Relaxed structures: Ir3Co

Films of Ir3Co with (100) faces were cut to different thicknesses. Each has the bulk's composition, and bare surfaces. Indices refer to the conventional cell of the ordered crystal (Imm2). On the hexagonal axes of the simpler crystal in which Co and Ir aren't told apart, (100) is of the type {11-20}. The in-plane lattice was held at the bulk's, and all atoms relaxed.

Ir3Co (Imm2), spin-polarized, relaxed in PBEsol:
{"group": "Imm2", "cell": {"a": 2.692, "b": 8.556, "c": 4.637}, "sites": [["Co", "2a", 0, 0, 0.0006], ["Ir", "2b", 0, 0.5, 0.9951], ["Ir", "4d", 0, 0.2518, 0.3317]]}

The (100) surface of Ir3Co (Imm2), 4.0 Å film, spin-polarized, relaxed in PBEsol:
12
Lattice="8.5556 0 0 0 4.6372 0 0 0 15.6922" pbc="T T F"
Ir 0 2.431 6.593
Ir 2.117 3.736 6.606
Ir 6.439 3.736 6.606
Co 4.278 2.438 6.709
Co 0 0.133 7.846
Ir 4.278 0.111 7.846
Ir 2.149 1.396 7.846
Ir 6.406 1.396 7.846
Co 4.278 2.438 8.983
Ir 0 2.431 9.099
Ir 2.117 3.736 9.086
Ir 6.439 3.736 9.086

The (100) surface of Ir3Co (Imm2), 5.4 Å film, spin-polarized, relaxed in PBEsol:
16
Lattice="8.5556 0 0 0 4.6372 0 0 0 17.0383" pbc="T T F"
Ir 0 2.415 6.575
Ir 2.12 3.777 6.625
Ir 6.436 3.777 6.625
Co 4.278 2.401 6.819
Co 0 0.075 7.742
Ir 2.14 1.446 7.808
Ir 6.415 1.446 7.808
Ir 4.278 0.051 7.857
Ir 0 2.37 9.181
Ir 2.138 3.764 9.23
Ir 6.418 3.764 9.23
Co 4.278 2.393 9.297
Co 0 0.082 10.219
Ir 2.158 1.459 10.414
Ir 6.397 1.459 10.414
Ir 4.278 0.097 10.464

The (100) surface of Ir3Co (Imm2), 6.7 Å film, spin-polarized, relaxed in PBEsol:
20
Lattice="8.5556 0 0 0 4.6372 0 0 0 18.3845" pbc="T T F"
Ir 0 2.385 6.611
Ir 2.102 3.791 6.633
Ir 6.453 3.791 6.633
Co 4.278 2.418 6.772
Ir 4.278 0.061 7.829
Ir 2.152 1.466 7.797
Ir 6.403 1.466 7.797
Co 0 0.06 7.85
Ir 0 2.247 9.192
Co 4.278 2.324 9.192
Ir 2.135 3.83 9.192
Ir 6.42 3.83 9.192
Co 0 0.06 10.534
Ir 4.278 0.061 10.556
Ir 2.152 1.466 10.587
Ir 6.403 1.466 10.587
Co 4.278 2.418 11.612
Ir 0 2.385 11.773
Ir 2.102 3.791 11.751
Ir 6.453 3.791 11.751

The (100) surface of Ir3Co (Imm2), 8.1 Å film, spin-polarized, relaxed in PBEsol:
24
Lattice="8.5556 0 0 0 4.6372 0 0 0 19.7306" pbc="T T F"
Ir 0 2.405 6.603
Ir 2.102 3.785 6.636
Ir 6.453 3.785 6.636
Co 4.278 2.415 6.819
Co 0 0.086 7.824
Ir 2.152 1.458 7.831
Ir 6.404 1.458 7.831
Ir 4.278 0.065 7.857
Ir 0 2.285 9.18
Ir 2.134 3.831 9.187
Ir 6.421 3.831 9.187
Co 4.278 2.315 9.252
Ir 2.144 1.513 10.543
Ir 6.412 1.513 10.543
Co 0 4.634 10.478
Ir 4.278 4.603 10.551
Ir 0 2.384 11.874
Co 4.278 2.405 11.906
Ir 2.126 3.776 11.9
Ir 6.429 3.776 11.9
Co 0 0.097 12.912
Ir 4.278 0.086 13.128
Ir 2.176 1.466 13.095
Ir 6.38 1.466 13.095
